Relaxed structures: TiO

The crystal structure of TiO was changed from P-62m to zinc blende or rocksalt. The composition was held, and the atoms and the lattice relaxed within each structure's symmetry.

TiO (P-62m), relaxed in LAK (VASP):
{"group": "P-62m", "cell": {"a": 5.031, "c": 2.913}, "sites": [["O", "3f", 0, 0.3945, 0], ["Ti", "1a", 0, 0, 0], ["Ti", "2d", "1/3", "2/3", 0.5]]}

TiO (P-62m), relaxed in mBEEF (VASP):
{"group": "P-62m", "cell": {"a": 4.983, "c": 2.876}, "sites": [["O", "3f", 0, 0.3926, 0], ["Ti", "1a", 0, 0, 0], ["Ti", "2d", "1/3", "2/3", 0.5]]}

TiO (F-43m), spin-polarized, unstable to distortion according to a learned potential, relaxed in r2SCAN (VASP):
{"group": "F-43m", "cell": {"a": 4.62}, "sites": [["O", "4d", 0.25, 0.25, 0.75], ["Ti", "4a", 0, 0, 0]]}

TiO (F-43m), spin-polarized, unstable to distortion according to a learned potential, relaxed in PBEsol (GPAW):
{"group": "F-43m", "cell": {"a": 4.589}, "sites": [["O", "4d", 0.25, 0.25, 0.75], ["Ti", "4a", 0, 0, 0]]}

TiO (Fm-3m), unstable to distortion according to a learned potential, relaxed in r2SCAN (VASP):
{"group": "Fm-3m", "cell": {"a": 4.267}, "sites": [["O", "4b", 0, 0, 0.5], ["Ti", "4a", 0, 0, 0]]}

TiO (Fm-3m), unstable to distortion according to a learned potential, relaxed in LAK (VASP):
{"group": "Fm-3m", "cell": {"a": 4.317}, "sites": [["O", "4b", 0, 0, 0.5], ["Ti", "4a", 0, 0, 0]]}

TiO (Fm-3m), unstable to distortion according to a learned potential, relaxed in mBEEF (VASP):
{"group": "Fm-3m", "cell": {"a": 4.273}, "sites": [["O", "4b", 0, 0, 0.5], ["Ti", "4a", 0, 0, 0]]}
